Relaxed structures: Ge3Si3N8

The amount of C in Ge3Si3N8 was varied, by putting it in place of one N atom (next to 2 Ge and 2 Si) in cells of 56 and 14 atoms. In each cell the atoms and the lattice relaxed.

C substituting for N (next to 2 Ge and 2 Si) in Ge3Si3N8 (R-3m), 3.12% C, spin-polarized, relaxed in PBEsol (Quantum ESPRESSO):
56
Lattice="-5.6556 3.2549 -4.6301 5.6468 3.2602 -4.6157 -0.009 -6.5254 -4.6301" pbc="T T T"
Ge -0.019 -0.011 -12.158
N -4.147 -2.394 -10.31
N -1.539 -2.397 -10.312
N 1.508 -2.397 -10.303
N 4.124 -2.385 -10.301
N -2.845 -0.134 -10.312
N 2.821 -0.128 -10.299
N -0.031 -0.018 -10.269
N -1.322 2.504 -10.303
N 1.3 2.507 -10.299
N -0.004 4.764 -10.301
Si -1.433 -0.827 -9.264
Si 2.823 -3.269 -9.244
Si 1.393 -0.847 -9.235
Si -0.037 1.63 -9.235
Si -1.42 4.08 -9.244
N 2.826 -1.661 -8.239
N -2.843 -1.641 -8.246
N -0.034 -1.537 -8.2
N -1.348 0.739 -8.2
C 1.327 0.766 -8.223
N -0.025 3.278 -8.239
Ge -0.014 -3.278 -7.533
Ge -2.846 1.627 -7.533
Ge 2.837 1.638 -7.514
Ge -0.044 -0.026 -6.946
Ge -2.84 -1.64 -6.348
Ge 2.821 -1.636 -6.346
Ge -0.006 3.261 -6.346
N -1.315 -0.759 -5.679
N 1.303 -0.755 -5.683
N -0.002 1.506 -5.683
N -0.006 -3.265 -5.637
N -2.83 1.627 -5.637
N 2.838 1.638 -5.613
Si -1.417 -4.079 -4.626
Si 1.404 -4.08 -4.627
Si -0.003 -1.636 -4.622
Si -4.241 0.812 -4.626
Si -1.418 0.816 -4.622
Si 1.414 0.817 -4.63
Si -2.831 3.256 -4.627
N -0.004 -4.771 -3.573
N -1.289 -2.504 -3.572
N 1.305 -2.508 -3.576
N -0.001 0 -3.621
N -2.813 0.136 -3.572
N 2.817 0.12 -3.57
N -4.134 2.382 -3.573
N -1.519 2.384 -3.576
N 1.513 2.38 -3.57
N 4.13 2.385 -3.562
Ge -0.006 -3.259 -2.315
Ge -2.826 1.624 -2.315
Ge 2.821 1.629 -2.311
Ge 0.002 0.001 -1.718

C substituting for N (next to 2 Ge and 2 Si) in Ge3Si3N8 (R-3m), 12.5% C, spin-polarized, relaxed in PBEsol (Quantum ESPRESSO):
14
Lattice="5.6956 0.0211 0.0365 -2.8295 4.9009 0 0.0178 -3.257 4.6251" pbc="T T T"
Si -1.415 2.45 0.003
N 2.854 1.648 1.033
N 0.009 1.763 1.061
N -1.298 4.028 1.061
C 1.377 4.062 1.08
Ge 0.02 0.012 1.739
Ge 0.016 3.277 2.316
Ge 2.875 1.66 2.933
N 1.547 -2.374 3.575
N 4.184 -2.365 3.604
N 2.873 -0.095 3.604
N 0.025 0.014 3.632
Si 1.433 -0.806 4.642
Si 0.018 1.644 4.642
